Relaxed structures: CuAsS2

In CuAsS2, every As atom was replaced by P, Cr or Sb. Each began in the structure of CuAsS2, and the atoms and the lattice relaxed within its symmetry.

CuAsS2 (R3m), unstable to distortion according to a learned potential, relaxed in PBEsol (VASP):
{"group": "R3m", "cell": {"a": 4.129, "c": 16.169}, "sites": [["As", "3a", 0, 0, 0.0066], ["Cu", "3a", 0, 0, 0.5078], ["S", "3a", 0, 0, 0.3667], ["S", "3a", 0, 0, 0.8679]]}

CuCrS2 (R3m), spin-polarized, relaxed in PBEsol (VASP):
{"group": "R3m", "cell": {"a": 3.734, "c": 17.605}, "sites": [["Cr", "3a", 0, 0, 0.0031], ["Cu", "3a", 0, 0, 0.495], ["S", "3a", 0, 0, 0.128], ["S", "3a", 0, 0, 0.6249]]}

CuSbS2 (R3m), unstable to distortion according to a learned potential, relaxed in PBEsol (VASP):
{"group": "R3m", "cell": {"a": 4.391, "c": 16.244}, "sites": [["Cu", "3a", 0, 0, 0.4927], ["S", "3a", 0, 0, 0.1377], ["S", "3a", 0, 0, 0.6325], ["Sb", "3a", 0, 0, 0.9881]]}

CuPS2 (R3m), held on the lattice of CuAsS2, relaxed in PBEsol (VASP):
{"group": "R3m", "cell": {"a": 4.128, "c": 16.17}, "sites": [["Cu", "3a", 0, 0, 0.494], ["P", "3a", 0, 0, 0.9959], ["S", "3a", 0, 0, 0.1257], ["S", "3a", 0, 0, 0.6354]]}
